Relaxed structures: C4H4GaI3N2

Hydrostatic pressure was applied to C4H4GaI3N2. The atoms and the lattice relaxed at each pressure.

C4H4GaI3N2 (P-1), relaxed in LDA (CP2K):
{"group": "P-1", "cell": {"a": 7.002, "b": 9.084, "c": 9.178, "alpha": 61.19, "beta": 89.19, "gamma": 79.64}, "sites": [["C", "2i", 0.0844, 0.0868, 0.6652], ["C", "2i", 0.1182, 0.9919, 0.8368], ["C", "2i", 0.2972, 0.254, 0.6619], ["C", "2i", 0.3251, 0.1589, 0.834], ["Ga", "2i", 0.1365, 0.3423, 0.3282], ["H", "2i", 0.0202, 0.9383, 0.4035], ["H", "2i", 0.0442, 0.8847, 0.9066], ["H", "2i", 0.3694, 0.3617, 0.5893], ["H", "2i", 0.4217, 0.1915, 0.9021], ["I", "2i", 0.2193, 0.6342, 0.7344], ["I", "2i", 0.2404, 0.6223, 0.2411], ["I", "2i", 0.347, 0.1387, 0.2502], ["N", "2i", 0.1769, 0.2157, 0.5791], ["N", "2i", 0.2387, 0.0267, 0.9216]]}

C4H4GaI3N2 (P-1), at 2 GPa, relaxed in r2SCAN+D3(BJ) (our DFT code):
{"group": "P-1", "cell": {"a": 6.869, "b": 8.96, "c": 9.0, "alpha": 61.56, "beta": 79.62, "gamma": 89.83}, "sites": [["C", "2i", 0.0807, 0.6572, 0.0899], ["C", "2i", 0.1134, 0.8328, 0.9939], ["C", "2i", 0.2961, 0.6603, 0.2568], ["C", "2i", 0.3233, 0.8363, 0.1602], ["Ga", "2i", 0.1383, 0.3157, 0.348], ["H", "2i", 0.0227, 0.4156, 0.9341], ["H", "2i", 0.0385, 0.9012, 0.8879], ["H", "2i", 0.3702, 0.5894, 0.3627], ["H", "2i", 0.4205, 0.9079, 0.1907], ["I", "2i", 0.2234, 0.7593, 0.6191], ["I", "2i", 0.2435, 0.2385, 0.6258], ["I", "2i", 0.3549, 0.2521, 0.1324], ["N", "2i", 0.1741, 0.5724, 0.2201], ["N", "2i", 0.2343, 0.9228, 0.0282]]}

C4H4GaI3N2 (P-1), at 2 GPa, relaxed in rVV10 (our DFT code):
{"group": "P-1", "cell": {"a": 6.885, "b": 8.964, "c": 8.964, "alpha": 118.05, "beta": 91.13, "gamma": 100.32}, "sites": [["C", "2i", 0.0744, 0.9082, 0.6543], ["C", "2i", 0.1102, 0.0057, 0.8309], ["C", "2i", 0.2925, 0.7421, 0.6609], ["C", "2i", 0.3223, 0.8395, 0.8377], ["Ga", "2i", 0.1347, 0.6487, 0.3089], ["H", "2i", 0.0319, 0.0689, 0.42], ["H", "2i", 0.0351, 0.1117, 0.8984], ["H", "2i", 0.3666, 0.6359, 0.5912], ["H", "2i", 0.4209, 0.8091, 0.911], ["I", "2i", 0.2327, 0.3857, 0.7726], ["I", "2i", 0.2459, 0.3701, 0.2395], ["I", "2i", 0.3577, 0.8734, 0.2541], ["N", "2i", 0.1686, 0.7784, 0.5706], ["N", "2i", 0.2341, 0.9726, 0.9233]]}

C4H4GaI3N2 (P-1), at 2 GPa, relaxed in LDA (CP2K):
{"group": "P-1", "cell": {"a": 6.744, "b": 8.75, "c": 8.821, "alpha": 118.21, "beta": 90.78, "gamma": 100.58}, "sites": [["C", "2i", 0.0731, 0.9099, 0.6567], ["C", "2i", 0.1085, 0.0085, 0.8348], ["C", "2i", 0.2916, 0.7391, 0.6623], ["C", "2i", 0.3206, 0.8376, 0.8407], ["Ga", "2i", 0.1357, 0.6508, 0.3142], ["H", "2i", 0.0318, 0.118, 0.9039], ["H", "2i", 0.0358, 0.0664, 0.4186], ["H", "2i", 0.3662, 0.6287, 0.5904], ["H", "2i", 0.4199, 0.8048, 0.9149], ["I", "2i", 0.2315, 0.3819, 0.7681], ["I", "2i", 0.2461, 0.3683, 0.2384], ["I", "2i", 0.3593, 0.8756, 0.2557], ["N", "2i", 0.1685, 0.778, 0.5721], ["N", "2i", 0.2329, 0.974, 0.927]]}

C4H4GaI3N2 (P-1), at 4 GPa, relaxed in r2SCAN+D3(BJ) (our DFT code):
{"group": "P-1", "cell": {"a": 6.691, "b": 8.761, "c": 8.763, "alpha": 118.01, "beta": 100.47, "gamma": 91.49}, "sites": [["C", "2i", 0.0749, 0.653, 0.9101], ["C", "2i", 0.1103, 0.8326, 0.0082], ["C", "2i", 0.2918, 0.6617, 0.7383], ["C", "2i", 0.3218, 0.8414, 0.837], ["Ga", "2i", 0.1357, 0.3087, 0.6487], ["H", "2i", 0.0316, 0.4239, 0.066], ["H", "2i", 0.0351, 0.9006, 0.1164], ["H", "2i", 0.3653, 0.5913, 0.6295], ["H", "2i", 0.4206, 0.9165, 0.8051], ["I", "2i", 0.2347, 0.7795, 0.3899], ["I", "2i", 0.2446, 0.2418, 0.3695], ["I", "2i", 0.3592, 0.2578, 0.8774], ["N", "2i", 0.1683, 0.5692, 0.7768], ["N", "2i", 0.2339, 0.927, 0.9727]]}

C4H4GaI3N2 (P-1), at 4 GPa, relaxed in rVV10 (our DFT code):
{"group": "P-1", "cell": {"a": 6.727, "b": 8.737, "c": 8.78, "alpha": 117.67, "beta": 92.82, "gamma": 100.36}, "sites": [["C", "2i", 0.0691, 0.9082, 0.6502], ["C", "2i", 0.1079, 0.0076, 0.8306], ["C", "2i", 0.288, 0.7369, 0.662], ["C", "2i", 0.3206, 0.8363, 0.8423], ["Ga", "2i", 0.1312, 0.6454, 0.3023], ["H", "2i", 0.0327, 0.1158, 0.898], ["H", "2i", 0.0401, 0.0689, 0.428], ["H", "2i", 0.361, 0.6276, 0.5926], ["H", "2i", 0.4207, 0.8043, 0.9188], ["I", "2i", 0.2454, 0.3934, 0.7897], ["I", "2i", 0.2464, 0.3657, 0.2435], ["I", "2i", 0.3613, 0.8827, 0.2597], ["N", "2i", 0.1628, 0.7752, 0.5673], ["N", "2i", 0.2344, 0.9734, 0.9274]]}

C4H4GaI3N2 (P-1), at 4 GPa, relaxed in LDA (CP2K):
{"group": "P-1", "cell": {"a": 6.588, "b": 8.551, "c": 8.639, "alpha": 117.84, "beta": 92.33, "gamma": 100.74}, "sites": [["C", "2i", 0.0676, 0.9089, 0.6517], ["C", "2i", 0.106, 0.0096, 0.8338], ["C", "2i", 0.2869, 0.7337, 0.6628], ["C", "2i", 0.3193, 0.8346, 0.8447], ["Ga", "2i", 0.1336, 0.6466, 0.3066], ["H", "2i", 0.029, 0.1209, 0.9025], ["H", "2i", 0.044, 0.0674, 0.4275], ["H", "2i", 0.3604, 0.6204, 0.5913], ["H", "2i", 0.4202, 0.8007, 0.9223], ["I", "2i", 0.2426, 0.3905, 0.7872], ["I", "2i", 0.2475, 0.364, 0.2414], ["I", "2i", 0.3633, 0.8844, 0.2607], ["N", "2i", 0.1628, 0.7743, 0.5682], ["N", "2i", 0.2333, 0.9745, 0.9303]]}

C4H4GaI3N2 (P-1), at 6 GPa, relaxed in r2SCAN+D3(BJ) (our DFT code):
{"group": "P-1", "cell": {"a": 6.567, "b": 8.591, "c": 8.626, "alpha": 117.68, "beta": 92.82, "gamma": 100.54}, "sites": [["C", "2i", 0.0701, 0.9098, 0.6495], ["C", "2i", 0.1084, 0.0095, 0.8322], ["C", "2i", 0.2878, 0.7341, 0.6624], ["C", "2i", 0.321, 0.8346, 0.8448], ["Ga", "2i", 0.1339, 0.6461, 0.3039], ["H", "2i", 0.0331, 0.1192, 0.9002], ["H", "2i", 0.0392, 0.0664, 0.4302], ["H", "2i", 0.36, 0.6227, 0.5923], ["H", "2i", 0.4214, 0.8016, 0.9222], ["I", "2i", 0.2434, 0.3952, 0.793], ["I", "2i", 0.2457, 0.3667, 0.2448], ["I", "2i", 0.3624, 0.8838, 0.2615], ["N", "2i", 0.1633, 0.7743, 0.5666], ["N", "2i", 0.2347, 0.9735, 0.9298]]}

C4H4GaI3N2 (P-1), at 6 GPa, relaxed in rVV10 (our DFT code):
{"group": "P-1", "cell": {"a": 6.617, "b": 8.563, "c": 8.654, "alpha": 117.4, "beta": 93.85, "gamma": 100.48}, "sites": [["C", "2i", 0.0645, 0.9079, 0.6472], ["C", "2i", 0.1061, 0.0091, 0.8304], ["C", "2i", 0.2843, 0.7325, 0.6619], ["C", "2i", 0.3198, 0.8337, 0.8447], ["Ga", "2i", 0.1292, 0.6429, 0.2974], ["H", "2i", 0.0306, 0.1187, 0.8981], ["H", "2i", 0.0475, 0.0695, 0.4334], ["H", "2i", 0.3565, 0.6209, 0.5924], ["H", "2i", 0.4215, 0.8008, 0.9232], ["I", "2i", 0.248, 0.363, 0.2458], ["I", "2i", 0.253, 0.3971, 0.7998], ["I", "2i", 0.3644, 0.8879, 0.2625], ["N", "2i", 0.1582, 0.7725, 0.5645], ["N", "2i", 0.235, 0.9741, 0.9297]]}

C4H4GaI3N2 (P-1), at 6 GPa, relaxed in LDA (CP2K):
{"group": "P-1", "cell": {"a": 6.478, "b": 8.397, "c": 8.521, "alpha": 117.51, "beta": 93.65, "gamma": 100.87}, "sites": [["C", "2i", 0.0634, 0.9081, 0.6481], ["C", "2i", 0.1052, 0.0103, 0.8329], ["C", "2i", 0.2821, 0.7284, 0.6628], ["C", "2i", 0.3186, 0.8315, 0.8471], ["Ga", "2i", 0.1311, 0.6441, 0.3015], ["H", "2i", 0.0278, 0.1227, 0.9016], ["H", "2i", 0.0509, 0.0684, 0.4339], ["H", "2i", 0.3532, 0.6121, 0.5916], ["H", "2i", 0.4209, 0.7967, 0.927], ["I", "2i", 0.2488, 0.3614, 0.2441], ["I", "2i", 0.2516, 0.3943, 0.7993], ["I", "2i", 0.3656, 0.8902, 0.2634], ["N", "2i", 0.1576, 0.7711, 0.5652], ["N", "2i", 0.2353, 0.9749, 0.9324]]}
